Relaxed structures: Sc4C2SSe

Films of Sc4C2SSe with (11-20) faces were cut to different thicknesses. Each has the bulk's composition, and bare surfaces. The in-plane lattice was held at the bulk's, and all atoms relaxed.

Sc4C2SSe (P-6m2), relaxed in r2SCAN:
{"group": "P-6m2", "cell": {"a": 3.477, "c": 12.112}, "sites": [["C", "2h", "1/3", "2/3", 0.2546], ["S", "1b", 0, 0, 0.5], ["Sc", "2g", 0, 0, 0.1547], ["Sc", "2i", "2/3", "1/3", 0.3552], ["Se", "1e", "2/3", "1/3", 0]]}

The (11-20) surface of Sc4C2SSe (P-6m2), 3.4 Å film, relaxed in r2SCAN:
16
Lattice="12.1112 0 0 0 6.0227 0 0 0 14.7177" pbc="T T F"
Se 0 2.633 6.028
S 6.056 1.442 6.245
Sc 1.71 0.679 6.823
Sc 10.401 0.679 6.823
Sc 4.377 3.315 6.834
Sc 7.735 3.315 6.834
C 3.037 5.01 6.991
C 9.074 5.01 6.991
C 3.037 1.999 7.727
C 9.074 1.999 7.727
Sc 4.377 0.303 7.884
Sc 7.735 0.303 7.884
Sc 1.71 3.691 7.894
Sc 10.401 3.691 7.894
S 6.056 4.453 8.472
Se 0 5.645 8.69

The (11-20) surface of Sc4C2SSe (P-6m2), 3.4 Å film, relaxed in PBEsol:
16
Lattice="12.0214 0 0 0 5.9501 0 0 0 14.7177" pbc="T T F"
Se 0 2.642 6.061
S 6.011 1.396 6.283
Sc 1.698 0.668 6.786
Sc 10.324 0.668 6.786
Sc 4.343 3.273 6.798
Sc 7.679 3.273 6.798
C 3.014 4.948 7.016
C 9.008 4.948 7.016
C 3.014 1.973 7.702
C 9.008 1.973 7.702
Sc 4.343 0.298 7.92
Sc 7.679 0.298 7.92
Sc 1.698 3.644 7.932
Sc 10.324 3.644 7.932
S 6.011 4.371 8.435
Se 0 5.617 8.657

The (11-20) surface of Sc4C2SSe (P-6m2), 5.2 Å film, relaxed in r2SCAN:
24
Lattice="12.1112 0 0 0 6.0227 0 0 0 16.4354" pbc="T T F"
Se 0 2.558 5.97
S 6.056 1.496 6.163
Sc 1.913 0.77 6.581
Sc 10.198 0.77 6.581
Sc 4.241 3.227 6.622
Sc 7.871 3.227 6.622
C 3.071 5.016 6.745
C 9.04 5.016 6.745
Sc 4.327 0.073 8.218
Sc 7.784 0.073 8.218
C 3.064 2.005 8.218
C 9.047 2.005 8.218
Sc 1.815 3.938 8.218
Sc 10.296 3.938 8.218
S 6.056 4.201 8.218
Se 0 5.858 8.218
C 3.071 5.016 9.691
C 9.04 5.016 9.691
Sc 4.241 3.227 9.814
Sc 7.871 3.227 9.814
Sc 1.913 0.77 9.854
Sc 10.198 0.77 9.854
S 6.056 1.496 10.272
Se 0 2.558 10.465

The (11-20) surface of Sc4C2SSe (P-6m2), 5.2 Å film, relaxed in PBEsol:
24
Lattice="12.0214 0 0 0 5.9501 0 0 0 16.4354" pbc="T T F"
Se 0 2.581 6.052
S 6.011 1.431 6.234
Sc 1.901 0.776 6.595
Sc 10.12 0.776 6.595
Sc 4.211 3.173 6.635
Sc 7.811 3.173 6.635
C 3.048 4.954 6.757
C 8.973 4.954 6.757
Sc 4.31 0.068 8.218
Sc 7.712 0.068 8.218
C 3.042 1.979 8.218
C 8.979 1.979 8.218
Sc 1.788 3.892 8.218
Sc 10.233 3.892 8.218
S 6.011 4.121 8.218
Se 0 5.819 8.218
C 3.048 4.954 9.678
C 8.973 4.954 9.678
Sc 1.901 0.776 9.84
Sc 10.12 0.776 9.84
Sc 4.211 3.173 9.8
Sc 7.811 3.173 9.8
S 6.011 1.431 10.201
Se 0 2.581 10.384

The (11-20) surface of Sc4C2SSe (P-6m2), 6.9 Å film, relaxed in r2SCAN:
32
Lattice="12.1112 0 0 0 6.0227 0 0 0 18.1531" pbc="T T F"
Se 0 2.674 6.007
S 6.056 1.368 6.234
Sc 1.878 0.814 6.62
Sc 10.233 0.814 6.62
Sc 4.281 3.19 6.675
Sc 7.83 3.19 6.675
C 3.074 5.017 6.839
C 9.037 5.017 6.839
C 3.061 2.003 8.042
C 9.05 2.003 8.042
Sc 4.337 0.116 8.111
Sc 7.774 0.116 8.111
Sc 1.814 3.899 8.116
Sc 10.297 3.899 8.116
S 6.056 4.185 8.191
Se 0 5.863 8.173
Sc 1.814 0.888 10.037
Sc 10.297 0.888 10.037
S 6.056 1.174 9.962
Se 0 2.851 9.98
Sc 4.337 3.127 10.043
Sc 7.774 3.127 10.043
C 3.061 5.014 10.112
C 9.05 5.014 10.112
C 3.074 2.006 11.314
C 9.037 2.006 11.314
Sc 4.281 0.178 11.479
Sc 7.83 0.178 11.479
Sc 1.878 3.826 11.533
Sc 10.233 3.826 11.533
S 6.056 4.379 11.919
Se 0 5.685 12.146

The (11-20) surface of Sc4C2SSe (P-6m2), 6.9 Å film, relaxed in PBEsol:
32
Lattice="12.0214 0 0 0 5.9501 0 0 0 18.1531" pbc="T T F"
Se 0 2.677 6.089
S 6.011 1.324 6.304
Sc 1.869 0.815 6.641
Sc 10.152 0.815 6.641
Sc 4.25 3.14 6.694
Sc 7.771 3.14 6.694
C 3.052 4.956 6.858
C 8.969 4.956 6.858
Sc 4.311 0.103 8.142
Sc 7.71 0.103 8.142
C 3.041 1.978 8.074
C 8.981 1.978 8.074
Sc 1.797 3.86 8.144
Sc 10.224 3.86 8.144
S 6.011 4.121 8.194
Se 0 5.807 8.175
Sc 1.797 0.885 10.009
Sc 10.224 0.885 10.009
S 6.011 1.146 9.959
Se 0 2.832 9.978
Sc 4.311 3.078 10.011
Sc 7.71 3.078 10.011
C 3.041 4.953 10.079
C 8.981 4.953 10.079
C 3.052 1.981 11.295
C 8.969 1.981 11.295
Sc 4.25 0.165 11.459
Sc 7.771 0.165 11.459
Sc 1.869 3.79 11.512
Sc 10.152 3.79 11.512
S 6.011 4.299 11.849
Se 0 5.652 12.064

The (11-20) surface of Sc4C2SSe (P-6m2), 8.6 Å film, relaxed in r2SCAN:
40
Lattice="12.1112 0 0 0 6.0227 0 0 0 19.8709" pbc="T T F"
Se 0 2.6 5.898
S 6.056 1.429 6.14
Sc 1.898 0.811 6.579
Sc 10.213 0.811 6.579
Sc 4.272 3.192 6.64
Sc 7.839 3.192 6.64
C 3.081 5.02 6.778
C 9.03 5.02 6.778
C 3.071 2.008 8.148
C 9.04 2.008 8.148
Se 0 5.916 8.142
Sc 4.327 0.048 8.174
Sc 7.785 0.048 8.174
Sc 1.833 3.973 8.168
Sc 10.279 3.973 8.168
S 6.056 4.132 8.188
Sc 1.913 0.943 9.935
Sc 10.198 0.943 9.935
S 6.056 1.134 9.935
Se 0 2.879 9.935
Sc 4.248 3.064 9.935
Sc 7.863 3.064 9.935
C 3.069 5.015 9.935
C 9.042 5.015 9.935
Sc 4.327 0.048 11.697
Sc 7.785 0.048 11.697
C 3.071 2.008 11.723
C 9.04 2.008 11.723
Sc 1.833 3.973 11.703
Sc 10.279 3.973 11.703
S 6.056 4.132 11.683
Se 0 5.916 11.729
C 3.081 5.02 13.093
C 9.03 5.02 13.093
Sc 4.272 3.192 13.231
Sc 7.839 3.192 13.231
Sc 1.898 0.811 13.292
Sc 10.213 0.811 13.292
S 6.056 1.429 13.731
Se 0 2.6 13.973

The (11-20) surface of Sc4C2SSe (P-6m2), 8.6 Å film, relaxed in PBEsol:
40
Lattice="12.0214 0 0 0 5.9501 0 0 0 19.8709" pbc="T T F"
Se 0 2.626 6.013
S 6.011 1.367 6.238
Sc 1.885 0.815 6.613
Sc 10.136 0.815 6.613
Sc 4.244 3.142 6.671
Sc 7.777 3.142 6.671
C 3.059 4.959 6.805
C 8.962 4.959 6.805
Sc 4.305 0.044 8.198
Sc 7.717 0.044 8.198
C 3.05 1.982 8.166
C 8.972 1.982 8.166
Sc 1.811 3.924 8.188
Sc 10.211 3.924 8.188
S 6.011 4.067 8.211
Se 0 5.86 8.167
Sc 1.896 0.936 9.935
Sc 10.125 0.936 9.935
S 6.011 1.115 9.935
Se 0 2.849 9.935
Sc 4.222 3.021 9.935
Sc 7.799 3.021 9.935
C 3.048 4.953 9.935
C 8.973 4.953 9.935
Sc 4.305 0.044 11.673
Sc 7.717 0.044 11.673
C 3.05 1.982 11.705
C 8.972 1.982 11.705
Sc 1.811 3.924 11.682
Sc 10.211 3.924 11.682
S 6.011 4.067 11.66
Se 0 5.86 11.704
C 3.059 4.959 13.066
C 8.962 4.959 13.066
Sc 4.244 3.142 13.2
Sc 7.777 3.142 13.2
Sc 1.885 0.815 13.258
Sc 10.136 0.815 13.258
S 6.011 1.367 13.633
Se 0 2.626 13.857
